Relaxed structures: Hf3ZrO8

One point defect at a time was put into Hf3ZrO8: O vacancy (4-fold site); Hf interstitial. The perfect cell has 24 atoms. Its lattice was held, and the atoms relaxed.

A neutral O vacancy (4-fold site) in Hf3ZrO8 (I-42m), 24-atom cell, relaxed in PBEsol (Quantum ESPRESSO):
23
Lattice="-2.5243 2.5243 5.1526 2.5243 -2.5243 5.1526 5.0486 5.0486 0" pbc="T T T"
Zr 0.014 0.014 0.015
O 3.794 3.794 1.519
O 1.266 1.266 1.557
Hf 5.049 2.514 2.597
Hf 2.514 5.049 2.597
O 3.809 1.24 3.62
O 1.24 3.809 3.62
O 6.306 3.783 3.608
O 3.783 6.306 3.608
O 3.779 3.779 4.075
O 1.257 1.257 4.212
Hf 5.029 5.029 5.126
Zr 2.511 2.511 5.159
O 1.302 -1.172 6.197
O 3.738 1.218 6.209
O -1.172 1.302 6.197
O 1.218 3.738 6.209
O 3.798 3.798 6.678
Hf 2.482 0.048 7.694
Hf 0.048 2.482 7.694
O 1.259 1.259 9.203
O 3.786 3.786 9.272
Hf 2.51 2.51 10.303

A neutral Hf interstitial in Hf3ZrO8 (I-42m), 24-atom cell, relaxed in PBEsol (Quantum ESPRESSO):
25
Lattice="-2.5243 2.5243 5.1526 2.5243 -2.5243 5.1526 5.0486 5.0486 0" pbc="T T T"
O 1.223 1.183 1.377
O 3.828 3.653 1.38
Hf 0.008 2.43 2.788
O 3.77 1.132 3.78
O 1.305 3.749 3.774
O 6.34 3.707 3.765
O 3.731 6.165 3.769
O 3.802 3.686 3.882
O 1.213 1.198 3.987
Hf 4.888 4.929 5.146
Hf 2.509 7.318 5.146
Zr 2.523 -0.092 5.158
Zr 2.541 2.567 5.155
Hf 0.16 4.961 5.152
O 6.259 3.631 6.327
O 3.836 1.192 6.36
O 1.263 3.705 6.392
O 3.777 6.204 6.362
O 1.285 1.126 6.534
O 3.762 3.732 6.551
Hf -0.004 2.423 7.528
Hf 5.053 2.422 7.614
Hf 2.521 4.944 7.826
O 3.776 3.698 9.059
O 1.31 1.113 9.157
